Computed properties of InGa2BAs4 (R3m)

The starting structure is that of GaAs (F-43m), with 1/4 of the Ga replaced by B and 1/4 of the Ga replaced by In in one ordered arrangement.

The geometry is from r2SCAN (VASP, 520 eV cutoff) under symmetry constraints. Values from PBEsol (VASP) and the machine-learned potential PET-OMat-S follow a separate relaxation.

Computing times, on virtual CPUs of a shared AMD EPYC server
Method | k-points | One run
r2SCAN (VASP) | 10×10×10 | 3.3 min on 12 CPUs
PBEsol (VASP) | 10×10×10 | 2.4 min on 6 CPUs
mBEEF (VASP) | 10×10×10 | 5.5 min on 8 CPUs
PET-OMat-S | n/a | under 1 s on 1 CPU
One run is the wall time to compute the 8-atom cell from scratch, at fixed geometry with those k-points, plus any analysis of its bands, orbitals and charges, which differs between methods.

The density of states is a broadened average over interpolated bands, and can be 20% or more from the value at the Fermi level itself.

{"space_group": "R3m (No. 160, hexagonal axes)", "abc_angstrom": [3.942, 3.942, 39.08], "angles": [90, 90, 120], "sites": [["B", "3a", 0, 0, 0.2508], ["Ga", "3a", 0, 0, 0.9963], ["Ga", "3a", 0, 0, 0.7473], ["As", "3a", 0, 0, 0.9337], ["As", "3a", 0, 0, 0.1983], ["As", "3a", 0, 0, 0.4359], ["As", "3a", 0, 0, 0.6849], ["In", "3a", 0, 0, 0.5028]]}

Method | Formation energy (eV/atom) | Volume per atom (Å³) | Bulk modulus (GPa) | Density of states at E_F (states/eV per atom)
r2SCAN | −0.140 | 21.91 | n/a | 0.03
PBEsol | −0.010 | 21.71 | n/a | 0.04
PET-OMat-S | −0.025 | 22.69 | 64 | n/a

It has no band gap in r2SCAN, and the states at the Fermi level are mainly As p.

At 0 K, PET-OMat-S finds no imaginary vibration in a supercell of 32 atoms.